Computed properties of Ge2SbBiS5 (P3m1)

This crystal was derived from Ge2SbGaTe5 (P3m1; itself made from Ge2Sb2Te5 by substitution) by replacing Te by S, then replacing Ga by Bi.

How was it computed?
Structure relaxed by rev-vdW-DF2 in the program Quantum ESPRESSO. Also run on that structure: G0W0@PBE (VASP) and r2SCAN (GPAW).

Computing times, on virtual CPUs of a shared server
Method | k-points | One run
rev-vdW-DF2 (Quantum ESPRESSO) | 8×8×2 | 4.3 min on 8 CPUs
r2SCAN (GPAW) | 8×8×2 | not given
HSE06 (VASP) | 4×4×1 | not given
G0W0@PBE (VASP) | 4×4×1 | not given
One run is the wall time to compute the 9-atom cell from scratch, at fixed geometry with those k-points, plus any analysis of its bands, orbitals and charges, which differs between methods.

The G0W0@PBE gap is rough, as its k-mesh is coarse. Spin-orbit coupling is left out of the properties listed below, though the crystal holds Bi. The formation energy's elemental references include the S8 molecule.

Where are the atoms?
The crystal is trigonal, P3m1 (No. 156), with a = 3.909 Å, c = 15.569 Å. Its sites are Bi 1a (0, 0, 0.3190); Ge 1b (1/3, 2/3, 0.8985), 1c (2/3, 1/3, 0.0971); Sb 1a (0, 0, 0.6832); S 1a (0, 0, 0.9984), 1c (2/3, 1/3, 0.8016), 1b (1/3, 2/3, 0.1947), 1b (1/3, 2/3, 0.5910), 1c (2/3, 1/3, 0.4165). Ge has 6 S at 2.71 to 2.74 Å; Bi has 6 S at 2.72 to 2.97 Å; Sb has 6 S at 2.67 to 2.91 Å.

What does the calculation predict?
Property | Method and value
Band gap (eV) | rev-vdW-DF2 gives 0.52, G0W0@PBE gives 0.65, r2SCAN gives 0.65
Formation energy (eV/atom) | rev-vdW-DF2 gives −0.381
Volume per atom (Å³) | rev-vdW-DF2 gives 22.89

In rev-vdW-DF2 the gap is direct; the valence edge is mainly S p; the conduction edge is mainly Ge p and S s. Local-orbital LDA in the program CP2K disagrees on the band gap, giving 0.16 eV.